Crystal record: Hg4Mg3Zn3S4Te6 (Pm)

Hg4Mg3Zn3S4Te6 was derived from Hg2Zn3S2Te3 (R3m; itself made from ZnTe by substitution) by replacing 50% of the Zn by Mg in an ordered pattern.

How was it computed?
We optimised the atoms and lattice with plane-wave PBEsol in VASP, keeping the symmetry. For comparison we relaxed it with the machine-learned potential SevenNet-l3i5+D3(BJ).

Computing times, on virtual CPUs of a shared Intel Xeon server
Method | k-points | One run
PBEsol (VASP) | 5×3×1 | 6.3 min on 1 CPU
r2SCAN (VASP) | 5×3×1 | 45 min on 2 CPUs
SevenNet-l3i5+D3(BJ) | n/a | under 1 s on 1 CPU
One run is the wall time to compute the 20-atom cell from scratch, at fixed geometry with those k-points, plus any analysis of its bands, orbitals and charges, which differs between methods.

The formation energy's elemental references include the S8 molecule.

Where are the atoms?
The crystal is monoclinic (Pm). Its primitive cell in fractional coordinates:
a, b, c = 4.288, 7.465, 17.89 Å; α, β, γ = 98.5°, 90°, 90°
S 0 0.2597 0.7466
S 0.5 0.7355 0.7494
S 0 0.6439 0.9384
S 0.5 0.1458 0.9347
Mg 0 0.0937 0.2983
Mg 0 0.5001 0.5058
Mg 0 0.9034 0.7206
Zn 0.5 0.6065 0.3018
Zn 0.5 0.9998 0.5117
Zn 0.5 0.4061 0.715
Te 0 0.0513 0.1422
Te 0.5 0.555 0.152
Te 0.5 0.9464 0.3619
Te 0 0.4581 0.349
Te 0.5 0.3438 0.5656
Te 0 0.8602 0.5628
Hg 0.5 0.2036 0.0766
Hg 0 0.6917 0.0802
Hg 0 0.2993 0.8912
Hg 0.5 0.7959 0.8962

What does the calculation predict?
Method | Formation energy (eV/atom) | Volume per atom (Å³)
PBEsol | −0.440 | 28.32
SevenNet-l3i5+D3(BJ) | −0.461 | 28.42

It has no band gap in PBEsol.

What is known of its stability?
At 0 K, SevenNet-l3i5+D3(BJ) finds a vibration that is very soft or unstable. Its PBEsol energy of mixing from Hg2Zn3S2Te3 and Hg2Mg3S2Te3 in the Cm structure is +6 meV/atom.